Relaxed structures: Y2Cu2In

A uniaxial stress strained Y2Cu2In along [110]. Positive strain is tensile. The atoms and the rest of the lattice relaxed, so that the only stress is the imposed one.

Y2Cu2In (P4/mbm), relaxed in r2SCAN (our DFT code):
{"group": "P4/mbm", "cell": {"a": 7.466, "c": 3.787}, "sites": [["Cu", "4h", 0.1193, 0.3807, 0.5], ["In", "2b", 0, 0, 0.5], ["Y", "4g", 0.173, 0.673, 0]]}

Y2Cu2In (P4/mbm), relaxed in SG4 (VASP):
{"group": "P4/mbm", "cell": {"a": 7.397, "c": 3.751}, "sites": [["Cu", "4h", 0.1204, 0.3796, 0.5], ["In", "2b", 0, 0, 0.5], ["Y", "4g", 0.1727, 0.6727, 0]]}

Y2Cu2In (P4/mbm), relaxed in r2SCAN+rVV10 (our DFT code):
{"group": "P4/mbm", "cell": {"a": 7.431, "c": 3.771}, "sites": [["Cu", "4h", 0.1192, 0.3808, 0.5], ["In", "2b", 0, 0, 0.5], ["Y", "4g", 0.1735, 0.6735, 0]]}

Y2Cu2In (P4/mbm), relaxed in HSE06 (our DFT code):
{"group": "P4/mbm", "cell": {"a": 7.507, "c": 3.812}, "sites": [["Cu", "4h", 0.1207, 0.3793, 0.5], ["In", "2b", 0, 0, 0.5], ["Y", "4g", 0.1721, 0.6721, 0]]}

Y2Cu2In (P4/mbm), +0.8% uniaxial strain along [110], relaxed in r2SCAN (our DFT code):
{"group": "Cmmm", "cell": {"a": 10.536, "b": 10.643, "c": 3.775}, "sites": [["Cu", "4h", 0.1189, 0.5, 0.5], ["Cu", "4j", 0, 0.119, 0.5], ["In", "4f", 0.25, 0.25, 0.5], ["Y", "4g", 0.1732, 0, 0], ["Y", "4i", 0, 0.3268, 0]]}

Y2Cu2In (P4/mbm), +0.8% uniaxial strain along [110], relaxed in PBEsol (our DFT code):
{"group": "Cmmm", "cell": {"a": 10.425, "b": 10.532, "c": 3.727}, "sites": [["Cu", "4h", 0.1198, 0.5, 0.5], ["Cu", "4j", 0, 0.1199, 0.5], ["In", "4f", 0.25, 0.25, 0.5], ["Y", "4g", 0.1729, 0, 0], ["Y", "4i", 0, 0.3271, 0]]}

Y2Cu2In (P4/mbm), +0.8% uniaxial strain along [110], relaxed in SG4 (VASP):
{"group": "Cmmm", "cell": {"a": 10.438, "b": 10.544, "c": 3.739}, "sites": [["Cu", "4h", 0.1201, 0.5, 0.5], ["Cu", "4j", 0, 0.1201, 0.5], ["In", "4f", 0.25, 0.25, 0.5], ["Y", "4g", 0.1728, 0, 0], ["Y", "4i", 0, 0.3273, 0]]}

Y2Cu2In (P4/mbm), +0.8% uniaxial strain along [110], relaxed in HSE06 (our DFT code):
{"group": "Cmmm", "cell": {"a": 10.593, "b": 10.701, "c": 3.798}, "sites": [["Cu", "4h", 0.1203, 0.5, 0.5], ["Cu", "4j", 0, 0.1204, 0.5], ["In", "4f", 0.25, 0.25, 0.5], ["Y", "4g", 0.1722, 0, 0], ["Y", "4i", 0, 0.3277, 0]]}

Y2Cu2In (P4/mbm), +1.6% uniaxial strain along [110], relaxed in r2SCAN (our DFT code):
{"group": "Cmmm", "cell": {"a": 10.515, "b": 10.728, "c": 3.763}, "sites": [["Cu", "4h", 0.1185, 0.5, 0.5], ["Cu", "4j", 0, 0.1187, 0.5], ["In", "4f", 0.25, 0.25, 0.5], ["Y", "4g", 0.1733, 0, 0], ["Y", "4i", 0, 0.3266, 0]]}

Y2Cu2In (P4/mbm), +1.6% uniaxial strain along [110], relaxed in PBEsol (our DFT code):
{"group": "Cmmm", "cell": {"a": 10.404, "b": 10.615, "c": 3.715}, "sites": [["Cu", "4h", 0.1195, 0.5, 0.5], ["Cu", "4j", 0, 0.1197, 0.5], ["In", "4f", 0.25, 0.25, 0.5], ["Y", "4g", 0.173, 0, 0], ["Y", "4i", 0, 0.327, 0]]}

Y2Cu2In (P4/mbm), +1.6% uniaxial strain along [110], relaxed in SG4 (VASP):
{"group": "Cmmm", "cell": {"a": 10.419, "b": 10.628, "c": 3.726}, "sites": [["Cu", "4h", 0.1198, 0.5, 0.5], ["Cu", "4j", 0, 0.1199, 0.5], ["In", "4f", 0.25, 0.25, 0.5], ["Y", "4g", 0.1729, 0, 0], ["Y", "4i", 0, 0.3272, 0]]}

Y2Cu2In (P4/mbm), +1.6% uniaxial strain along [110], relaxed in HSE06 (our DFT code):
{"group": "Cmmm", "cell": {"a": 10.572, "b": 10.786, "c": 3.785}, "sites": [["Cu", "4h", 0.1198, 0.5, 0.5], ["Cu", "4j", 0, 0.12, 0.5], ["In", "4f", 0.25, 0.25, 0.5], ["Y", "4g", 0.1724, 0, 0], ["Y", "4i", 0, 0.3275, 0]]}

Y2Cu2In (P4/mbm), +2.4% uniaxial strain along [110], relaxed in r2SCAN (our DFT code):
{"group": "Cmmm", "cell": {"a": 10.495, "b": 10.812, "c": 3.751}, "sites": [["Cu", "4h", 0.1181, 0.5, 0.5], ["Cu", "4j", 0, 0.1186, 0.5], ["In", "4f", 0.25, 0.25, 0.5], ["Y", "4g", 0.1734, 0, 0], ["Y", "4i", 0, 0.3265, 0]]}

Y2Cu2In (P4/mbm), +2.4% uniaxial strain along [110], relaxed in PBEsol (our DFT code):
{"group": "Cmmm", "cell": {"a": 10.385, "b": 10.699, "c": 3.702}, "sites": [["Cu", "4h", 0.1193, 0.5, 0.5], ["Cu", "4j", 0, 0.1195, 0.5], ["In", "4f", 0.25, 0.25, 0.5], ["Y", "4g", 0.1731, 0, 0], ["Y", "4i", 0, 0.327, 0]]}

Y2Cu2In (P4/mbm), +2.4% uniaxial strain along [110], relaxed in SG4 (VASP):
{"group": "Cmmm", "cell": {"a": 10.401, "b": 10.711, "c": 3.714}, "sites": [["Cu", "4h", 0.1195, 0.5, 0.5], ["Cu", "4j", 0, 0.1198, 0.5], ["In", "4f", 0.25, 0.25, 0.5], ["Y", "4g", 0.173, 0, 0], ["Y", "4i", 0, 0.3271, 0]]}

Y2Cu2In (P4/mbm), +2.4% uniaxial strain along [110], relaxed in r2SCAN+rVV10 (our DFT code):
{"group": "Cmmm", "cell": {"a": 10.451, "b": 10.761, "c": 3.734}, "sites": [["Cu", "4h", 0.1182, 0.5, 0.5], ["Cu", "4j", 0, 0.1188, 0.5], ["In", "4f", 0.25, 0.25, 0.5], ["Y", "4g", 0.1737, 0, 0], ["Y", "4i", 0, 0.3262, 0]]}

Y2Cu2In (P4/mbm), +2.4% uniaxial strain along [110], relaxed in HSE06 (our DFT code):
{"group": "Cmmm", "cell": {"a": 10.551, "b": 10.871, "c": 3.773}, "sites": [["Cu", "4h", 0.1195, 0.5, 0.5], ["Cu", "4j", 0, 0.1198, 0.5], ["In", "4f", 0.25, 0.25, 0.5], ["Y", "4g", 0.1725, 0, 0], ["Y", "4i", 0, 0.3274, 0]]}

Y2Cu2In (P4/mbm), +2.4% uniaxial strain along [110], other dimensions held, relaxed in r2SCAN (our DFT code):
{"group": "Cmmm", "cell": {"a": 10.559, "b": 10.812, "c": 3.787}, "sites": [["Cu", "4h", 0.118, 0.5, 0.5], ["Cu", "4j", 0, 0.1183, 0.5], ["In", "4f", 0.25, 0.25, 0.5], ["Y", "4g", 0.1732, 0, 0], ["Y", "4i", 0, 0.3267, 0]]}

Y2Cu2In (P4/mbm), +2.4% uniaxial strain along [110], other dimensions held, relaxed in PBEsol (our DFT code):
{"group": "Cmmm", "cell": {"a": 10.448, "b": 10.699, "c": 3.739}, "sites": [["Cu", "4h", 0.1191, 0.5, 0.5], ["Cu", "4j", 0, 0.1193, 0.5], ["In", "4f", 0.25, 0.25, 0.5], ["Y", "4g", 0.1729, 0, 0], ["Y", "4i", 0, 0.3271, 0]]}

Y2Cu2In (P4/mbm), +2.4% uniaxial strain along [110], other dimensions held, relaxed in SG4 (VASP):
{"group": "Cmmm", "cell": {"a": 10.46, "b": 10.711, "c": 3.751}, "sites": [["Cu", "4h", 0.1194, 0.5, 0.5], ["Cu", "4j", 0, 0.1196, 0.5], ["In", "4f", 0.25, 0.25, 0.5], ["Y", "4g", 0.1728, 0, 0], ["Y", "4i", 0, 0.3272, 0]]}

Y2Cu2In (P4/mbm), +2.4% uniaxial strain along [110], other dimensions held, relaxed in HSE06 (our DFT code):
{"group": "Cmmm", "cell": {"a": 10.616, "b": 10.871, "c": 3.811}, "sites": [["Cu", "4h", 0.1194, 0.5, 0.5], ["Cu", "4j", 0, 0.1197, 0.5], ["In", "4f", 0.25, 0.25, 0.5], ["Y", "4g", 0.1723, 0, 0], ["Y", "4i", 0, 0.3276, 0]]}
